WNb3Se7Te (P3m1)

This crystal was built from WMo3Se7Te (P3m1; itself made from MoSe2 by substitution) by replacing Mo by Nb.

VASP relaxed the cell in PBE+D3(BJ), with PBE PAW potentials (Se, Nb_sv, Te, W_sv), a 500 eV cutoff, Gaussian smearing of 0.1 eV.

The crystal is trigonal (P3m1). Its primitive cell in extended XYZ format, in Å:
12
Lattice="3.4045 0 0 -1.7022 2.9484 0 0 0 25.6233" pbc="T T T"
Se 1.702 0.983 11.112
Se 0 0 4.859
Se 1.702 0.983 7.829
Se 0 0 1.481
Se 1.702 0.983 24.168
Se 0 0 17.885
Se 1.702 0.983 20.791
Nb 1.702 0.983 3.171
Nb 0 0 22.483
Nb 1.702 0.983 16.232
Te 0 0 14.259
W 0 0 9.469

Method | Formation energy (eV/atom) | Volume per atom (Å³)
PBE+D3(BJ) | −0.702 | 21.43

It has no band gap in PBE+D3(BJ), and the states at the Fermi level are mainly Nb d. The tight-binding model GFN1-xTB disagrees on the volume per atom, giving 17.71 Å³.